Computed properties of SnCO4 (R-3m)

This crystal was built from SnSiO4 (R-3m; itself made from SiO2 by substitution) by replacing Si by C.

r2SCAN: meta-GGA DFT (VASP), gave the structure
HSE06@PBE: hybrid DFT (GPAW), at the r2SCAN geometry
PBEsol: plane-wave DFT (VASP), relaxed for itself

Computing times, on virtual CPUs of a shared Intel Xeon server
Method | k-points | One run
r2SCAN (VASP) | 6×6×6 | not given
r2SCAN (GPAW) | 6×6×6 | 17 min on 8 CPUs
PBEsol (VASP) | 6×6×6 | not given
HSE06@PBE (GPAW) | 3×3×3 | 7 min on 4 CPUs
One run is the wall time to compute the 12-atom cell from scratch, at fixed geometry with those k-points, plus any analysis of its bands, orbitals and charges, which differs between methods.

A machine-learned potential finds that this structure, once disturbed, distorts and gains at least 348 meV per atom. The formation energy's elemental references include diamond-cubic C.

data_SnCO4
_symmetry_space_group_name_H-M 'R-3m'
_symmetry_Int_Tables_number 166
_cell_length_a 5.35
_cell_length_b 5.35
_cell_length_c 26.091
_cell_angle_alpha 90
_cell_angle_beta 90
_cell_angle_gamma 120
loop_
_atom_site_label
_atom_site_fract_x
_atom_site_fract_y
_atom_site_fract_z
O1 0 0 0.5
O2 0.1396 0.2791 0.0702
O3 0 0 0
C1 0 0 0.0526
Sn1 0 0 0.427

Sn has 4 O at 1.90 to 1.91 Å; C has 4 O at 1.37 Å.

Method | Band gap (eV) | Formation energy (eV/atom) | Volume per atom (Å³) | Harmonic-mean electron mass (m_e)
r2SCAN | 2.36 | −0.947 | 17.97 | 0.526
HSE06@PBE | 3.66 | n/a | n/a | n/a
PBEsol | 1.66 | −0.932 | 18.03 | 0.527

In r2SCAN the gap is nearly direct; the valence edge is mainly O p; the conduction edge is mainly Sn s and O s. mBJ in the program VASP has no result, as it failed a test of convergence. The machine-learned potential MACE-MPA-0 has no result, as it relaxes the crystal to another structure.